Relaxed structures: Al8PAs3Sb4

One point defect at a time was put into Al8PAs3Sb4: Al vacancy (site 5 of 8); Sb vacancy (site 4 of 4). The perfect cell has 32 atoms. Its lattice was held, and the atoms relaxed.

Al8PAs3Sb4 (Pm), relaxed in SOGGA (VASP):
{"group": "Pm", "cell": {"a": 7.195, "b": 4.147, "c": 13.586, "beta": 90.01}, "sites": [["Al", "1a", 0.1811, 0, 0.2596], ["Al", "1a", 0.1851, 0, 0.7534], ["Al", "1a", 0.8532, 0, 0.4923], ["Al", "1a", 0.8549, 0, 0.9908], ["Al", "1b", 0.3196, 0.5, 0.0071], ["Al", "1b", 0.3211, 0.5, 0.5132], ["Al", "1b", 0.6386, 0.5, 0.7406], ["Al", "1b", 0.6464, 0.5, 0.2419], ["As", "1a", 0.1804, 0, 0.9368], ["As", "1a", 0.1807, 0, 0.4429], ["As", "1b", 0.3205, 0.5, 0.1899], ["P", "1b", 0.321, 0.5, 0.6903], ["Sb", "1a", 0.8373, 0, 0.6859], ["Sb", "1a", 0.8408, 0, 0.1853], ["Sb", "1b", 0.6594, 0.5, 0.4359], ["Sb", "1b", 0.6602, 0.5, 0.9347]]}

A neutral Al vacancy (site 5 of 8) in Al8PAs3Sb4 (Pm), 32-atom cell, spin-polarized, relaxed in r2SCAN (our DFT code):
31
Lattice="0 8.3191 0 -7.2179 4.1596 0.0003 -0.0006 -4.1596 13.6768" pbc="T T T"
Al -4.91 4.16 0.094
Al -5.008 8.319 0.102
As -4.845 4.16 2.592
As -5.048 8.319 2.568
Sb -1.192 1.888 2.657
Sb -1.192 6.431 2.657
Al -2.498 4.16 3.336
Al -5.889 6.216 3.557
Al -5.889 10.422 3.557
Sb -2.397 0 5.651
Sb -2.41 4.16 5.974
As -5.886 2.082 6.056
As -5.886 6.237 6.056
Al -1.042 2.027 6.693
Al -1.042 6.292 6.693
Al -4.797 8.319 6.94
Al -4.865 4.16 7.01
Sb -1.189 -2.065 9.347
Sb -1.189 2.065 9.347
P -4.852 0 9.402
P -4.891 4.16 9.439
Al -2.603 4.16 10.134
Al -2.591 0 10.195
Al -5.894 2.064 10.285
Al -5.894 6.255 10.285
As -5.975 2.053 12.807
Sb -2.522 4.16 12.789
As -5.975 6.266 12.807
Sb -2.424 0 12.854
Al -1.08 -2.129 13.661
Al -1.08 2.129 13.661

A neutral Al vacancy (site 5 of 8) in Al8PAs3Sb4 (Pm), 32-atom cell, spin-polarized, relaxed in PBEsol (our DFT code):
31
Lattice="0 8.302 0 -7.2058 4.151 -0.0003 0.0005 -4.151 13.6198" pbc="T T T"
Al -1.078 2.015 0.019
Al -1.078 6.287 0.019
Al -4.91 4.151 0.108
Al -4.98 8.302 0.136
As -4.851 4.151 2.593
As -4.864 8.302 2.608
Sb -1.236 1.821 2.698
Sb -1.236 6.481 2.698
Al -2.486 4.151 3.291
Al -5.887 6.229 3.517
Al -5.887 10.375 3.517
Sb -2.409 0 5.504
Sb -2.404 4.151 5.94
As -5.866 2.079 6.019
As -5.866 6.223 6.019
Al -1.04 1.999 6.635
Al -1.04 6.303 6.635
Al -4.781 8.302 6.906
Al -4.855 4.151 6.978
Sb -1.193 -2.047 9.291
Sb -1.193 2.048 9.291
P -4.855 0 9.365
P -4.898 4.151 9.4
Al -2.606 4.151 10.064
Al -2.603 0 10.175
Al -5.891 2.061 10.246
Al -5.891 6.241 10.246
Sb -2.517 4.151 12.715
Sb -2.418 0 12.83
As -5.964 2.056 12.769
As -5.964 6.246 12.769

A neutral Al vacancy (site 5 of 8) in Al8PAs3Sb4 (Pm), 32-atom cell, spin-polarized, relaxed in SOGGA (VASP) (doubtful):
31
Lattice="0 8.2937 0 -7.1954 4.1468 0.0003 -0.0007 -4.1468 13.586" pbc="T T T"
Al -1.082 2.001 0.032
Al -1.082 6.293 0.032
Al -4.914 4.147 0.12
Al -4.97 8.294 0.157
As -4.86 4.147 2.597
As -4.761 8.294 2.628
Sb -1.266 1.78 2.721
Sb -1.266 6.514 2.721
Al -2.482 4.147 3.257
Al -5.885 6.245 3.489
Al -5.885 10.342 3.489
Sb -2.403 0 5.447
Sb -2.394 4.147 5.915
As -5.844 2.076 5.994
As -5.844 6.218 5.994
Al -1.028 1.99 6.603
Al -1.028 6.304 6.603
Al -4.772 8.294 6.888
Al -4.846 4.147 6.96
Sb -1.195 -2.039 9.262
P -4.851 0 9.345
Sb -1.195 2.039 9.262
P -4.904 4.147 9.378
Al -2.61 4.147 10.013
Al -2.608 0 10.163
Al -5.883 2.059 10.226
Al -5.883 6.235 10.226
Sb -2.522 4.147 12.668
Sb -2.416 0 12.822
As -5.96 2.058 12.75
As -5.96 6.236 12.75

A neutral Sb vacancy (site 4 of 4) in Al8PAs3Sb4 (Pm), 32-atom cell, spin-polarized, relaxed in r2SCAN (our DFT code):
31
Lattice="0 8.3191 0 -7.2179 4.1596 0.0003 -0.0006 -4.1596 13.6768" pbc="T T T"
Al -4.798 4.11 0.079
Al -4.798 8.369 0.079
Sb -1.225 6.239 2.434
Sb -1.18 2.08 2.562
As -4.9 4.118 2.622
As -4.9 8.361 2.622
Al -2.557 4.185 3.381
Al -2.557 8.294 3.381
Al -5.913 6.239 3.518
Al -6.059 10.399 3.624
As -5.979 6.239 6.026
Sb -2.53 -0.038 6.055
Sb -2.53 4.198 6.055
As -6.301 2.08 6.246
Al -1.113 2.08 6.723
Al -5.027 4.098 6.973
Al -5.027 8.381 6.973
Al -1.442 6.239 7.467
P -4.838 -0.035 9.397
Sb -1.178 2.08 9.356
P -4.838 4.195 9.397
Al -2.433 -0.271 9.814
Al -2.433 4.431 9.814
Al -5.894 6.239 10.313
Al -5.31 2.08 10.433
Sb -2.37 -0.073 12.569
Sb -2.37 4.233 12.569
As -5.917 6.239 12.812
As -5.82 2.08 12.852
Al -1.086 2.08 13.429
Al -1.001 -2.08 13.568

A neutral Sb vacancy (site 4 of 4) in Al8PAs3Sb4 (Pm), 32-atom cell, spin-polarized, relaxed in PBEsol (our DFT code):
31
Lattice="0 8.302 0 -7.2058 4.151 -0.0003 0.0005 -4.151 13.6198" pbc="T T T"
Al -4.779 4.097 0.086
Al -4.779 8.356 0.086
Sb -1.231 6.227 2.396
Sb -1.178 2.076 2.561
As -4.901 4.1 2.622
As -4.901 8.353 2.622
Al -2.555 4.182 3.366
Al -2.555 8.271 3.366
Al -5.898 6.227 3.505
Al -6.071 10.378 3.622
Sb -2.527 -0.042 6.039
Sb -2.527 4.193 6.039
As -5.958 6.227 6.008
As -6.327 2.076 6.233
Al -1.106 2.076 6.701
Al -5.025 4.081 6.944
Al -5.025 8.372 6.944
Al -1.453 6.227 7.475
Sb -1.2 2.076 9.338
P -4.83 -0.047 9.355
P -4.83 4.198 9.355
Al -2.424 -0.313 9.728
Al -2.424 4.464 9.728
Al -5.891 6.227 10.273
Al -5.195 2.076 10.416
Sb -2.371 -0.084 12.484
Sb -2.371 4.235 12.484
As -5.793 2.076 12.815
As -5.904 6.227 12.765
Al -1.095 2.076 13.335
Al -0.994 -2.076 13.51

A neutral Sb vacancy (site 4 of 4) in Al8PAs3Sb4 (Pm), 32-atom cell, spin-polarized, relaxed in SOGGA (VASP):
31
Lattice="0 8.2937 0 -7.1954 4.1468 0.0003 -0.0007 -4.1468 13.586" pbc="T T T"
Al -4.767 4.091 0.1
Al -4.767 8.349 0.1
Sb -1.239 6.22 2.369
Sb -1.177 2.073 2.55
As -4.907 4.089 2.626
As -4.907 8.351 2.626
Al -2.56 4.178 3.352
Al -2.56 8.262 3.352
Al -5.889 6.22 3.503
Al -6.081 10.367 3.625
Sb -2.528 -0.039 6.023
Sb -2.528 4.186 6.023
As -5.942 6.22 6.003
As -6.34 2.073 6.224
Al -1.099 2.073 6.692
Al -5.026 4.07 6.931
Al -5.026 8.371 6.931
Al -1.46 6.22 7.461
P -4.837 -0.054 9.332
Sb -1.236 2.073 9.335
P -4.837 4.201 9.332
Al -2.436 -0.346 9.675
Al -2.436 4.493 9.675
Al -5.895 6.22 10.255
Al -5.016 2.073 10.428
Sb -2.374 -0.092 12.433
Sb -2.374 4.239 12.433
As -5.893 6.22 12.741
As -5.758 2.073 12.791
Al -1.098 2.073 13.274
Al -0.975 -2.073 13.463
